Relaxed structures: FeIr2Rh

One point defect at a time was put into FeIr2Rh: Rh vacancy; Ir vacancy (next to 2 Fe, 6 Ir and 4 Rh); Ir vacancy (next to 4 Fe, 6 Ir and 2 Rh). The perfect cell has 32 atoms. Its lattice was held, and the atoms relaxed.

FeIr2Rh (Pmm2), spin-polarized, not the ground state, relaxed in r2SCAN (doubtful):
{"group": "Pmm2", "cell": {"a": 2.711, "b": 3.75, "c": 5.389}, "sites": [["Fe", "1a", 0, 0, 0.9979], ["Ir", "1a", 0, 0, 0.4975], ["Ir", "1d", 0.5, 0.5, 0.2496], ["Rh", "1d", 0.5, 0.5, 0.7534]]}

A neutral Rh vacancy in FeIr2Rh (Pmm2), 32-atom cell, spin-polarized, not the ground state, relaxed in PBEsol:
{"group": "Fmm2", "cell": {"a": 10.7, "b": 14.948, "c": 10.603}, "sites": [["Fe", "16e", 0.1232, 0.1225, 0.2525], ["Fe", "16e", 0.1257, 0.1257, 0.7496], ["Ir", "4a", 0, 0, 0.129], ["Ir", "4a", 0, 0, 0.626], ["Ir", "8b", 0.25, 0.25, 0.1262], ["Ir", "8c", 0, 0.2494, 0.6279], ["Ir", "8d", 0.2497, 0, 0.6266], ["Ir", "16e", 0.1236, 0.1234, 0.4995], ["Ir", "16e", 0.1253, 0.1254, 0.0012], ["Rh", "4a", 0, 0, 0.8718], ["Rh", "8b", 0.25, 0.25, 0.3715], ["Rh", "8c", 0, 0.249, 0.3728], ["Rh", "8d", 0.248, 0, 0.3729]]}

A neutral Rh vacancy in FeIr2Rh (Pmm2), 32-atom cell, spin-polarized, not the ground state, relaxed in r2SCAN (doubtful):
{"group": "Fmm2", "cell": {"a": 10.845, "b": 14.998, "c": 10.778}, "sites": [["Fe", "16e", 0.1224, 0.1212, 0.254], ["Fe", "16e", 0.1267, 0.1258, 0.751], ["Ir", "4a", 0, 0, 0.1215], ["Ir", "4a", 0, 0, 0.6239], ["Ir", "8b", 0.25, 0.25, 0.1235], ["Ir", "8c", 0, 0.25, 0.627], ["Ir", "8d", 0.25, 0, 0.1247], ["Ir", "16e", 0.123, 0.1235, 0.5008], ["Ir", "16e", 0.1256, 0.1256, 0.0009], ["Rh", "4a", 0, 0, 0.8711], ["Rh", "8b", 0.25, 0.25, 0.372], ["Rh", "8c", 0, 0.2485, 0.3737], ["Rh", "8d", 0.2462, 0, 0.3746]]}

A neutral Ir vacancy (next to 2 Fe, 6 Ir and 4 Rh) in FeIr2Rh (Pmm2), 32-atom cell, spin-polarized, not the ground state, relaxed in PBEsol:
{"group": "Fmm2", "cell": {"a": 10.7, "b": 14.948, "c": 10.603}, "sites": [["Fe", "4a", 0, 0, 0.0026], ["Fe", "4a", 0, 0, 0.4945], ["Fe", "8b", 0.25, 0.25, 0.0001], ["Fe", "8c", 0, 0.2496, 0.001], ["Fe", "8d", 0.2498, 0, 0.4993], ["Ir", "4a", 0, 0, 0.7512], ["Ir", "8b", 0.25, 0.25, 0.2504], ["Ir", "8c", 0, 0.2481, 0.251], ["Ir", "8d", 0.2491, 0, 0.2518], ["Ir", "16e", 0.1233, 0.124, 0.3765], ["Ir", "16e", 0.1249, 0.1251, 0.8772], ["Rh", "16e", 0.1235, 0.1227, 0.1239], ["Rh", "16e", 0.1251, 0.1246, 0.6225]]}

A neutral Ir vacancy (next to 2 Fe, 6 Ir and 4 Rh) in FeIr2Rh (Pmm2), 32-atom cell, spin-polarized, not the ground state, relaxed in r2SCAN (doubtful):
{"group": "Fmm2", "cell": {"a": 10.845, "b": 14.998, "c": 10.778}, "sites": [["Fe", "4a", 0, 0, 0.0044], ["Fe", "4a", 0, 0, 0.494], ["Fe", "8b", 0.25, 0.25, 0.0007], ["Fe", "8c", 0, 0.2497, 0.0019], ["Fe", "8d", 0.2497, 0, 0.5007], ["Ir", "4a", 0, 0, 0.752], ["Ir", "8b", 0.25, 0.25, 0.2508], ["Ir", "8c", 0, 0.2472, 0.2514], ["Ir", "8d", 0.2488, 0, 0.7518], ["Ir", "16e", 0.1232, 0.124, 0.3749], ["Ir", "16e", 0.1244, 0.1253, 0.8749], ["Rh", "16e", 0.1236, 0.1226, 0.1244], ["Rh", "16e", 0.1244, 0.1246, 0.6235]]}

A neutral Ir vacancy (next to 4 Fe, 6 Ir and 2 Rh) in FeIr2Rh (Pmm2), 32-atom cell, spin-polarized, not the ground state, relaxed in PBEsol:
{"group": "Fmm2", "cell": {"a": 10.7, "b": 14.948, "c": 10.603}, "sites": [["Fe", "16e", 0.1247, 0.1221, 0.7478], ["Fe", "16e", 0.1254, 0.1258, 0.2504], ["Ir", "4a", 0, 0, 0.1282], ["Ir", "8b", 0.25, 0.25, 0.1279], ["Ir", "8c", 0, 0.2482, 0.6264], ["Ir", "8d", 0.2484, 0, 0.6264], ["Ir", "16e", 0.123, 0.1233, 0.5032], ["Ir", "16e", 0.125, 0.1253, 0.001], ["Rh", "4a", 0, 0, 0.3744], ["Rh", "4a", 0, 0, 0.8694], ["Rh", "8b", 0.25, 0.25, 0.3731], ["Rh", "8c", 0, 0.2491, 0.3717], ["Rh", "8d", 0.2494, 0, 0.373]]}

A neutral Ir vacancy (next to 4 Fe, 6 Ir and 2 Rh) in FeIr2Rh (Pmm2), 32-atom cell, spin-polarized, not the ground state, relaxed in r2SCAN (doubtful):
{"group": "Fmm2", "cell": {"a": 10.845, "b": 14.998, "c": 10.778}, "sites": [["Fe", "16e", 0.1238, 0.1208, 0.7482], ["Fe", "16e", 0.1264, 0.126, 0.2513], ["Ir", "4a", 0, 0, 0.1269], ["Ir", "8b", 0.25, 0.25, 0.1262], ["Ir", "8c", 0, 0.2476, 0.6243], ["Ir", "8d", 0.2489, 0, 0.6236], ["Ir", "16e", 0.1223, 0.1231, 0.503], ["Ir", "16e", 0.125, 0.1256, 0.0016], ["Rh", "4a", 0, 0, 0.374], ["Rh", "4a", 0, 0, 0.8746], ["Rh", "8b", 0.25, 0.25, 0.3742], ["Rh", "8c", 0, 0.2494, 0.3714], ["Rh", "8d", 0.2495, 0, 0.3739]]}
